Relaxed structures: IrCoGa2

In IrCoGa2, every Ga atom was replaced by Al, Zn, In or Pb. Each began in the structure of IrCoGa2, and the atoms and the lattice relaxed within its symmetry.

IrCoGa2 (P4/mmm), spin-polarized, relaxed in WC (GPAW):
{"group": "P4/mmm", "cell": {"a": 2.961, "c": 5.854}, "sites": [["Co", "1a", 0, 0, 0], ["Ga", "2h", 0.5, 0.5, 0.2322], ["Ir", "1b", 0, 0, 0.5]]}

IrCoAl2 (P4/mmm), spin-polarized, relaxed in r2SCAN (VASP):
{"group": "P4/mmm", "cell": {"a": 2.93, "c": 5.791}, "sites": [["Al", "2h", 0.5, 0.5, 0.2342], ["Co", "1a", 0, 0, 0], ["Ir", "1b", 0, 0, 0.5]]}

IrCoIn2 (P4/mmm), spin-polarized, relaxed in PBEsol (VASP):
{"group": "P4/mmm", "cell": {"a": 3.115, "c": 6.428}, "sites": [["Co", "1a", 0, 0, 0], ["In", "2h", 0.5, 0.5, 0.2362], ["Ir", "1b", 0, 0, 0.5]]}

IrCoPb2 (P4/mmm), spin-polarized, unstable to distortion according to a learned potential, relaxed in PBEsol (VASP):
{"group": "P4/mmm", "cell": {"a": 3.318, "c": 6.588}, "sites": [["Co", "1a", 0, 0, 0], ["Ir", "1b", 0, 0, 0.5], ["Pb", "2h", 0.5, 0.5, 0.2434]]}

IrCoPb2 (P4/mmm), spin-polarized, unstable to distortion according to a learned potential, relaxed in WC (GPAW):
{"group": "P4/mmm", "cell": {"a": 3.324, "c": 6.578}, "sites": [["Co", "1a", 0, 0, 0], ["Ir", "1b", 0, 0, 0.5], ["Pb", "2h", 0.5, 0.5, 0.2436]]}

IrCoAl2 (P4/mmm), held on the lattice of IrCoGa2, spin-polarized, relaxed in r2SCAN (VASP):
{"group": "P4/mmm", "cell": {"a": 2.943, "c": 5.908}, "sites": [["Al", "2h", 0.5, 0.5, 0.2348], ["Co", "1a", 0, 0, 0], ["Ir", "1b", 0, 0, 0.5]]}

IrCoAl2 (P4/mmm), held on the lattice of IrCoGa2, spin-polarized, relaxed in PBEsol (VASP):
{"group": "P4/mmm", "cell": {"a": 2.947, "c": 5.822}, "sites": [["Al", "2h", 0.5, 0.5, 0.2352], ["Co", "1a", 0, 0, 0], ["Ir", "1b", 0, 0, 0.5]]}
